Relaxed structures: Fe3Co2Al

Films of Fe3Co2Al with (110) faces were cut to different thicknesses. Each has the bulk's composition, and bare surfaces. The in-plane lattice was held at the bulk's, and all atoms relaxed.

The (110) surface of Fe3Co2Al (P4/mmm), 3.9 Å film, spin-polarized, relaxed in PBEsol (VASP):
12
Lattice="8.6619 0 0 0 3.9342 0 0 0 14.9672" pbc="T T F"
Al 4.331 0 6.171
Co 1.444 0 6.535
Co 7.218 0 6.535
Fe 0 1.967 6.587
Fe 2.851 1.967 6.628
Fe 5.811 1.967 6.628
Fe 2.851 0 8.339
Fe 5.811 0 8.339
Fe 0 0 8.38
Co 1.444 1.967 8.433
Co 7.218 1.967 8.433
Al 4.331 1.967 8.796

The (110) surface of Fe3Co2Al (P4/mmm), 5.9 Å film, spin-polarized, relaxed in PBEsol (VASP):
18
Lattice="8.6619 0 0 0 3.9342 0 0 0 16.9344" pbc="T T F"
Al 4.331 0 6.323
Fe 0 1.967 6.453
Fe 2.744 1.967 6.532
Fe 5.918 1.967 6.532
Co 1.417 0 6.593
Co 7.245 0 6.593
Fe 0 0 8.467
Fe 2.832 0 8.467
Fe 5.83 0 8.467
Co 1.385 1.967 8.467
Al 4.331 1.967 8.467
Co 7.277 1.967 8.467
Co 1.417 0 10.342
Co 7.245 0 10.342
Fe 2.744 1.967 10.402
Fe 5.918 1.967 10.402
Fe 0 1.967 10.481
Al 4.331 0 10.611

The (110) surface of Fe3Co2Al (P4/mmm), 7.9 Å film, spin-polarized, relaxed in PBEsol (VASP):
24
Lattice="8.6619 0 0 0 3.9342 0 0 0 18.9016" pbc="T T F"
Al 4.331 0 6.323
Fe 0 1.967 6.457
Fe 2.75 1.967 6.541
Fe 5.912 1.967 6.541
Co 1.413 0 6.578
Co 7.249 0 6.578
Fe 0 0 8.437
Fe 2.803 0 8.449
Fe 5.859 0 8.449
Co 1.39 1.967 8.465
Al 4.331 1.967 8.465
Co 7.272 1.967 8.465
Co 1.39 0 10.436
Al 4.331 0 10.436
Co 7.272 0 10.436
Fe 0 1.967 10.464
Fe 2.803 1.967 10.453
Fe 5.859 1.967 10.453
Co 1.413 1.967 12.324
Co 7.249 1.967 12.324
Fe 0 0 12.445
Fe 2.75 0 12.36
Fe 5.912 0 12.36
Al 4.331 1.967 12.578
